Crystal record: TiMnFePt (F-43m)

The starting structure is a calculated one from the Alexandria database (agm001291009).

How was it computed?
Structure relaxed by PBEsol in our DFT code. Also run on that structure: r2SCAN (GPAW) and LDA (VASP). Relaxed separately: the machine-learned potential PET-OMat-S.

Computing times, on virtual CPUs of a shared AMD EPYC server
Method | k-points | One run
PBEsol (our DFT code) | 10×10×10 | 38 s on 1 CPU
LDA (VASP) | 10×10×10 | not given
r2SCAN (GPAW) | 10×10×10 | not given
PET-OMat-S | n/a | under 1 s on 1 CPU
PBEsol+DMFT (w2dynamics) | 10×10×10 | not given
One run is the wall time to compute the 4-atom cell from scratch, at fixed geometry with those k-points, plus any analysis of its bands, orbitals and charges, which differs between methods. DMFT's k-points and times are for primitive cells, which can have fewer atoms, and one run covers its bands and all the iterations of its loop.

The formation energy's elemental references include antiferromagnetic fcc Mn. The density of states is a broadened average over interpolated bands, and can be 20% or more from the value at the Fermi level itself. Bulk TiMnFePt was computed with parallel spins. At its relaxed geometry under PBEsol, the lower of two antiparallel starts ends about 75 meV per magnetic atom higher, and no other order was tried.

What does the calculation predict?
Formation energy (eV/atom): PBEsol gives −0.372, PET-OMat-S gives −0.420
Spin moment per atom (μB): PBEsol gives 1.23, r2SCAN gives 1.25, LDA gives 1.22
Volume per atom (Å³): PBEsol gives 13.42, PET-OMat-S gives 14.01
Bulk modulus (GPa): PBEsol gives 199, PET-OMat-S gives 154
Density of states at E_F (states/eV per atom): PBEsol gives 0.47, r2SCAN gives 0.34, LDA gives 0.56
Shear modulus (GPa): PBEsol gives 59, PET-OMat-S gives 49

It has no band gap in PBEsol, and the states at the Fermi level are mainly Ti d, Fe d and Mn d. The hybrid HSE06 in our DFT code has no result, as its electronic state failed the program's own checks. Dynamical mean-field theory (PBEsol+DMFT in w2dynamics; U = 6.6 eV and J = 0.82 eV on Fe d; U = 6 eV and J = 0.76 eV on Mn d; U = 3.7 eV and J = 0.57 eV on Ti d) describes the paramagnet at 600 K. Such results depend on U and J. The paramagnet is a bad metal, in which d electrons of Mn scatter too strongly to form quasiparticles, so it has no mass enhancement. It has unscreened d moments of up to 3.6 μB.

What is known of its stability?
At 0 K, PBEsol finds no imaginary vibration at the zone centre.

Where are the atoms?
The crystal is cubic (F-43m). Its primitive cell in fractional coordinates:
a, b, c = 4.234, 4.234, 4.234 Å; α, β, γ = 60°, 60°, 60°
Ti 0 0 0
Mn 0.5 0.5 0.5
Fe 0.75 0.75 0.75
Pt 0.25 0.25 0.25